Relaxed structures: LiCl

One point defect at a time was put into LiCl: Li vacancy; Cl vacancy; H interstitial. The perfect cell has 32 atoms. Its lattice was held, and the atoms relaxed.

A neutral Li vacancy in LiCl (Fm-3m), 32-atom cell, relaxed in PBEsol (GPAW):
31
Lattice="5.0729 -5.0729 -5.0729 5.0729 5.0729 5.0729 5.0729 -5.0729 5.0729" pbc="T T T"
Li 5.074 -2.578 -2.575
Li 7.654 -7.652 -0.004
Cl 7.607 -5.074 -0.007
Li 2.5 -2.5 -0.006
Cl 5.076 -2.538 -0.005
Li 7.653 -2.499 -0.005
Cl 7.611 -7.61 2.531
Cl 10.143 -5.073 2.531
Cl 2.539 -2.538 2.531
Cl 7.61 -2.539 2.531
Li 10.148 -2.498 2.495
Li 2.495 -0.002 2.491
Cl 5.072 0 2.531
Li 7.648 -0.002 2.492
Li 7.566 -5.075 2.569
Li 5.076 -2.578 2.574
Cl 10.143 -0.001 2.594
Li 5.075 2.575 2.575
Cl 7.671 -5.076 5.065
Li 10.145 -5.074 5.069
Cl 12.616 -5.075 5.067
Li 7.576 -2.578 5.066
Cl 5.075 -2.474 5.069
Cl 10.148 -2.536 5.068
Li 5.071 -0.001 5.068
Cl 7.608 -0.001 5.066
Li 10.144 -0.002 5.068
Cl 5.074 2.472 5.069
Cl 10.143 0 7.54
Cl 7.611 -2.538 7.603
Li 7.645 -0.002 7.645

A neutral Cl vacancy in LiCl (Fm-3m), 32-atom cell, spin-polarized, relaxed in PBEsol (GPAW):
{"group": "Im-3m", "cell": {"a": 10.146}, "sites": [["Cl", "6b", 0, 0, 0.5], ["Cl", "24h", 0, 0.2491, 0.2491], ["Li", "8c", 0.25, 0.25, 0.25], ["Li", "12d", 0, 0.25, 0.5], ["Li", "12e", 0, 0, 0.2472]]}
